Relaxed structures: GaAl4P5

Biaxial strain was applied to GaAl4P5 in the (001) plane. Positive strain is tensile. The atoms and the rest of the lattice relaxed, so that the only stress is the imposed one.

GaAl4P5 (I-4m2), relaxed in PW91 (Quantum ESPRESSO):
{"group": "I-4m2", "cell": {"a": 3.898, "c": 27.509}, "sites": [["Al", "4e", 0, 0, 0.1], ["Al", "4e", 0, 0, 0.3], ["Ga", "2b", 0, 0, 0.5], ["P", "2d", 0, 0.5, 0.75], ["P", "4f", 0, 0.5, 0.15], ["P", "4f", 0, 0.5, 0.5502]]}

GaAl4P5 (I-4m2), relaxed in AM05 (SIESTA):
{"group": "I-4m2", "cell": {"a": 3.882, "c": 27.395}, "sites": [["Al", "4e", 0, 0, 0.0998], ["Al", "4e", 0, 0, 0.3001], ["Ga", "2b", 0, 0, 0.5], ["P", "2d", 0, 0.5, 0.75], ["P", "4f", 0, 0.5, 0.1499], ["P", "4f", 0, 0.5, 0.5501]]}

GaAl4P5 (I-4m2), -1% biaxial strain in the (001) plane, relaxed in PBE (VASP):
{"group": "I-4m2", "cell": {"a": 3.857, "c": 27.75}, "sites": [["Al", "4e", 0, 0, 0.1], ["Al", "4e", 0, 0, 0.3], ["Ga", "2b", 0, 0, 0.5], ["P", "2d", 0, 0.5, 0.75], ["P", "4f", 0, 0.5, 0.15], ["P", "4f", 0, 0.5, 0.5502]]}

GaAl4P5 (I-4m2), -1% biaxial strain in the (001) plane, relaxed in AM05 (SIESTA):
{"group": "I-4m2", "cell": {"a": 3.843, "c": 27.658}, "sites": [["Al", "4e", 0, 0, 0.0998], ["Al", "4e", 0, 0, 0.3001], ["Ga", "2b", 0, 0, 0.5], ["P", "2d", 0, 0.5, 0.75], ["P", "4f", 0, 0.5, 0.1498], ["P", "4f", 0, 0.5, 0.55]]}

GaAl4P5 (I-4m2), -0.5% biaxial strain in the (001) plane, relaxed in PBE (VASP):
{"group": "I-4m2", "cell": {"a": 3.877, "c": 27.621}, "sites": [["Al", "4e", 0, 0, 0.1], ["Al", "4e", 0, 0, 0.3], ["Ga", "2b", 0, 0, 0.5], ["P", "2d", 0, 0.5, 0.75], ["P", "4f", 0, 0.5, 0.15], ["P", "4f", 0, 0.5, 0.5502]]}

GaAl4P5 (I-4m2), -0.5% biaxial strain in the (001) plane, relaxed in AM05 (SIESTA):
{"group": "I-4m2", "cell": {"a": 3.863, "c": 27.527}, "sites": [["Al", "4e", 0, 0, 0.0998], ["Al", "4e", 0, 0, 0.3001], ["Ga", "2b", 0, 0, 0.5], ["P", "2d", 0, 0.5, 0.75], ["P", "4f", 0, 0.5, 0.1499], ["P", "4f", 0, 0.5, 0.55]]}

GaAl4P5 (I-4m2), +0.5% biaxial strain in the (001) plane, relaxed in PBE (VASP):
{"group": "I-4m2", "cell": {"a": 3.916, "c": 27.359}, "sites": [["Al", "4e", 0, 0, 0.1], ["Al", "4e", 0, 0, 0.3], ["Ga", "2b", 0, 0, 0.5], ["P", "2d", 0, 0.5, 0.75], ["P", "4f", 0, 0.5, 0.15], ["P", "4f", 0, 0.5, 0.5503]]}

GaAl4P5 (I-4m2), +0.5% biaxial strain in the (001) plane, relaxed in AM05 (SIESTA):
{"group": "I-4m2", "cell": {"a": 3.901, "c": 27.261}, "sites": [["Al", "4e", 0, 0, 0.0999], ["Al", "4e", 0, 0, 0.3001], ["Ga", "2b", 0, 0, 0.5], ["P", "2d", 0, 0.5, 0.75], ["P", "4f", 0, 0.5, 0.1499], ["P", "4f", 0, 0.5, 0.5501]]}

GaAl4P5 (I-4m2), +1% biaxial strain in the (001) plane, relaxed in PBE (VASP):
{"group": "I-4m2", "cell": {"a": 3.935, "c": 27.226}, "sites": [["Al", "4e", 0, 0, 0.1001], ["Al", "4e", 0, 0, 0.3], ["Ga", "2b", 0, 0, 0.5], ["P", "2d", 0, 0.5, 0.75], ["P", "4f", 0, 0.5, 0.15], ["P", "4f", 0, 0.5, 0.5503]]}

GaAl4P5 (I-4m2), +1% biaxial strain in the (001) plane, relaxed in PW91 (Quantum ESPRESSO):
{"group": "I-4m2", "cell": {"a": 3.937, "c": 27.246}, "sites": [["Al", "4e", 0, 0, 0.1], ["Al", "4e", 0, 0, 0.3], ["Ga", "2b", 0, 0, 0.5], ["P", "2d", 0, 0.5, 0.75], ["P", "4f", 0, 0.5, 0.15], ["P", "4f", 0, 0.5, 0.5503]]}

GaAl4P5 (I-4m2), +1% biaxial strain in the (001) plane, relaxed in AM05 (SIESTA):
{"group": "I-4m2", "cell": {"a": 3.921, "c": 27.125}, "sites": [["Al", "4e", 0, 0, 0.0999], ["Al", "4e", 0, 0, 0.3001], ["Ga", "2b", 0, 0, 0.5], ["P", "2d", 0, 0.5, 0.75], ["P", "4f", 0, 0.5, 0.1499], ["P", "4f", 0, 0.5, 0.5501]]}

GaAl4P5 (I-4m2), +1% biaxial strain in the (001) plane, other dimensions held, relaxed in PBE (VASP):
{"group": "I-4m2", "cell": {"a": 3.935, "c": 27.49}, "sites": [["Al", "4e", 0, 0, 0.1001], ["Al", "4e", 0, 0, 0.3], ["Ga", "2b", 0, 0, 0.5], ["P", "2d", 0, 0.5, 0.75], ["P", "4f", 0, 0.5, 0.15], ["P", "4f", 0, 0.5, 0.5503]]}

GaAl4P5 (I-4m2), +1% biaxial strain in the (001) plane, other dimensions held, relaxed in AM05 (SIESTA):
{"group": "I-4m2", "cell": {"a": 3.921, "c": 27.395}, "sites": [["Al", "4e", 0, 0, 0.0999], ["Al", "4e", 0, 0, 0.3001], ["Ga", "2b", 0, 0, 0.5], ["P", "2d", 0, 0.5, 0.75], ["P", "4f", 0, 0.5, 0.1499], ["P", "4f", 0, 0.5, 0.5501]]}
